Computed properties of HfTa8AlC6 (P-6m2)

HfTa8AlC6 was derived from TiTa8AlC6 (P-6m2; itself made from Ta4AlC3 by substitution) by replacing Ti by Hf.

How was it computed?
We optimised the atoms and lattice with plane-wave PBEsol in VASP, keeping the symmetry. For comparison we relaxed it with the machine-learned potential MACE-MPA-0.

Computing times, on virtual CPUs of a shared server
Method | k-points | One run
PBEsol (VASP) | 11×11×1 | 3.6 min on 8 CPUs
MACE-MPA-0 | n/a | 1 s on 1 CPU
One run is the wall time to compute the 16-atom cell from scratch, at fixed geometry with those k-points, plus any analysis of its bands, orbitals and charges, which differs between methods.

The density of states is a broadened average over interpolated bands, and can be 20% or more from the value at the Fermi level itself. The formation energy's elemental references include diamond-cubic C.

What does the calculation predict?
Property | Method and value
Formation energy (eV/atom) | PBEsol gives −0.601, MACE-MPA-0 gives −0.580
Volume per atom (Å³) | PBEsol gives 12.98, MACE-MPA-0 gives 13.08
Bulk modulus (GPa) | MACE-MPA-0 gives 269
Density of states within 0.4 eV of E_F (states/eV per atom) | PBEsol gives 0.40

It has no band gap in PBEsol, and the states at the Fermi level are mainly Ta d and Hf d.

What is known of its stability?
At 0 K, MACE-MPA-0 finds no imaginary vibration in a supercell of 64 atoms.

Where are the atoms?
The crystal is hexagonal (P-6m2). Its primitive cell in POSCAR format:
HfTa8AlC6
1.0
1.556 -2.695 0
1.556 2.695 0
0 0 24.7687
C Al Hf Ta
6 1 1 8
Direct
0.6667 0.3333 0.1513
0.3333 0.6667 0.6383
0.3333 0.6667 0.3617
0 0 0.7431
0.6667 0.3333 0.8487
0 0 0.2569
0.6667 0.3333 0.5
0.3333 0.6667 0
0 0 0.103
0 0 0.5899
0 0 0.4101
0 0 0.897
0.3333 0.6667 0.2032
0.6667 0.3333 0.6899
0.6667 0.3333 0.3101
0.3333 0.6667 0.7968